Relaxed structures: Sc4Zn3Si

Films of Sc4Zn3Si with (10-10) faces were cut to different thicknesses. Each has the bulk's composition, and bare surfaces. Indices refer to the conventional cell of the ordered crystal (R-3m). The in-plane lattice was held at the bulk's, and all atoms relaxed.

The (10-10) surface of Sc4Zn3Si (R-3m), 4.0 Å film, relaxed in r2SCAN:
24
Lattice="4.6771 0 0 0 22.974 0 0 0 15.6757" pbc="T T F"
Sc 2.339 10.564 6.266
Sc 2.339 16.234 6.504
Zn 2.339 1.722 6.606
Sc 2.339 4.598 6.553
Zn 2.339 7.635 6.63
Zn 2.339 13.421 6.626
Sc 2.339 21.61 6.746
Si 2.339 18.928 6.831
Zn 0 9.297 7.125
Sc 0 12.319 7.665
Sc 0 1.065 7.828
Si 0 3.829 7.838
Sc 0 6.593 7.847
Zn 0 15.316 7.838
Sc 0 18.313 8.011
Zn 0 21.335 8.551
Si 2.339 11.704 8.844
Sc 2.339 9.022 8.93
Zn 2.339 0.023 9.046
Zn 2.339 17.211 9.05
Sc 2.339 3.06 9.122
Zn 2.339 5.936 9.07
Sc 2.339 14.398 9.172
Sc 2.339 20.068 9.409

The (10-10) surface of Sc4Zn3Si (R-3m), 4.0 Å film, relaxed in PBEsol:
24
Lattice="4.6346 0 0 0 22.75 0 0 0 15.6757" pbc="T T F"
Sc 2.317 10.462 6.286
Sc 2.317 16.085 6.51
Zn 2.317 1.719 6.624
Sc 2.317 4.565 6.559
Zn 2.317 7.569 6.625
Zn 2.317 13.307 6.639
Si 2.317 18.755 6.834
Sc 2.317 21.415 6.756
Zn 0 9.224 7.141
Sc 0 12.194 7.67
Si 0 3.792 7.838
Sc 0 6.531 7.821
Zn 0 15.167 7.838
Sc 0 1.052 7.855
Sc 0 18.14 8.006
Zn 0 21.11 8.534
Si 2.317 11.578 8.841
Sc 2.317 8.918 8.92
Zn 2.317 17.027 9.037
Zn 2.317 0.014 9.05
Sc 2.317 3.019 9.117
Zn 2.317 5.864 9.052
Sc 2.317 14.249 9.165
Sc 2.317 19.871 9.39

The (10-10) surface of Sc4Zn3Si (R-3m), 5.4 Å film, relaxed in r2SCAN:
32
Lattice="4.6771 0 0 0 22.974 0 0 0 17.0136" pbc="T T F"
Sc 2.339 10.466 6.515
Sc 2.339 16.351 6.469
Sc 2.339 21.762 6.585
Sc 2.339 4.581 6.735
Zn 2.339 13.467 6.695
Si 2.339 19.073 6.737
Zn 2.339 7.583 6.818
Zn 2.339 1.811 6.967
Zn 0 9.204 7.361
Zn 0 15.138 7.529
Sc 0 12.27 7.564
Sc 0 18.099 7.64
Sc 0 0.722 7.828
Sc 0 6.414 7.828
Si 0 3.621 7.866
Zn 0 20.959 7.87
Si 2.339 11.695 9.148
Zn 2.339 17.331 9.143
Sc 2.339 8.902 9.185
Sc 2.339 14.594 9.186
Sc 2.339 3.046 9.45
Sc 2.339 20.191 9.373
Zn 2.339 0.178 9.485
Zn 2.339 6.112 9.653
Zn 0 13.505 10.047
Zn 0 7.733 10.196
Zn 0 1.85 10.319
Sc 0 10.735 10.278
Si 0 19.217 10.277
Sc 0 16.528 10.429
Sc 0 4.85 10.499
Sc 0 21.939 10.545

The (10-10) surface of Sc4Zn3Si (R-3m), 5.4 Å film, relaxed in PBEsol:
32
Lattice="4.6346 0 0 0 22.75 0 0 0 17.0136" pbc="T T F"
Sc 2.317 10.36 6.548
Sc 2.317 16.176 6.514
Sc 2.317 21.574 6.605
Sc 2.317 4.541 6.718
Zn 2.317 13.327 6.751
Si 2.317 18.9 6.804
Zn 2.317 7.517 6.86
Zn 2.317 1.806 6.98
Zn 0 9.099 7.417
Sc 0 12.115 7.585
Zn 0 14.947 7.55
Sc 0 17.87 7.642
Sc 0 0.689 7.808
Si 0 3.558 7.847
Sc 0 6.316 7.814
Zn 0 20.686 7.844
Sc 2.317 8.851 9.2
Si 2.317 11.609 9.166
Sc 2.317 14.478 9.206
Zn 2.317 17.231 9.169
Sc 2.317 3.052 9.428
Sc 2.317 20.047 9.371
Zn 2.317 0.22 9.463
Zn 2.317 6.068 9.596
Zn 0 13.361 10.033
Zn 0 7.65 10.154
Si 0 19.017 10.21
Zn 0 1.84 10.263
Sc 0 10.626 10.296
Sc 0 16.343 10.408
Sc 0 4.807 10.466
Sc 0 21.741 10.499

The (10-10) surface of Sc4Zn3Si (R-3m), 6.7 Å film, relaxed in r2SCAN:
40
Lattice="4.6771 0 0 0 22.974 0 0 0 18.3515" pbc="T T F"
Zn 2.339 1.779 6.342
Sc 2.339 4.657 6.45
Zn 2.339 7.64 6.573
Sc 2.339 10.545 6.551
Sc 2.339 16.302 6.588
Sc 2.339 21.742 6.564
Zn 2.339 13.44 6.66
Si 2.339 19.015 6.817
Zn 0 9.266 7.262
Sc 0 0.978 7.621
Si 0 3.774 7.614
Zn 0 15.239 7.745
Sc 0 6.544 7.757
Sc 0 12.35 7.818
Sc 0 18.251 7.871
Zn 0 21.254 7.97
Sc 2.339 2.864 8.965
Zn 2.339 5.772 9.149
Sc 2.339 8.638 9.099
Zn 2.339 0 9.176
Si 2.339 11.487 9.176
Zn 2.339 17.202 9.203
Sc 2.339 14.336 9.252
Sc 2.339 20.11 9.387
Zn 0 1.72 10.382
Sc 0 4.723 10.48
Sc 0 10.624 10.534
Zn 0 7.735 10.607
Sc 0 16.431 10.595
Si 0 19.2 10.737
Sc 0 21.996 10.731
Zn 0 13.708 11.09
Si 2.339 3.959 11.534
Zn 2.339 9.534 11.692
Sc 2.339 1.232 11.788
Sc 2.339 6.672 11.763
Sc 2.339 12.429 11.8
Zn 2.339 15.334 11.778
Sc 2.339 18.317 11.902
Zn 2.339 21.195 12.01

The (10-10) surface of Sc4Zn3Si (R-3m), 6.7 Å film, relaxed in PBEsol:
40
Lattice="4.6346 0 0 0 22.75 0 0 0 18.3515" pbc="T T F"
Zn 2.317 1.776 6.399
Sc 2.317 4.625 6.488
Zn 2.317 7.579 6.612
Sc 2.317 10.452 6.599
Sc 2.317 16.161 6.584
Sc 2.317 21.56 6.588
Zn 2.317 13.319 6.66
Si 2.317 18.856 6.83
Zn 0 9.187 7.343
Si 0 3.724 7.644
Sc 0 0.945 7.683
Sc 0 6.474 7.776
Zn 0 15.113 7.77
Sc 0 12.236 7.856
Sc 0 18.056 7.879
Zn 0 20.978 7.946
Sc 2.317 2.835 8.974
Sc 2.317 8.558 9.119
Zn 2.317 0 9.176
Zn 2.317 5.719 9.163
Si 2.317 11.375 9.176
Sc 2.317 14.192 9.232
Zn 2.317 17.031 9.188
Sc 2.317 19.915 9.377
Zn 0 1.772 10.405
Sc 0 4.694 10.472
Sc 0 10.514 10.496
Zn 0 7.637 10.582
Sc 0 16.276 10.575
Si 0 19.026 10.707
Sc 0 21.805 10.669
Zn 0 13.563 11.008
Si 2.317 3.894 11.521
Zn 2.317 9.431 11.691
Zn 2.317 15.171 11.74
Sc 2.317 1.19 11.764
Sc 2.317 6.59 11.767
Sc 2.317 12.298 11.753
Sc 2.317 18.125 11.863
Zn 2.317 20.974 11.952
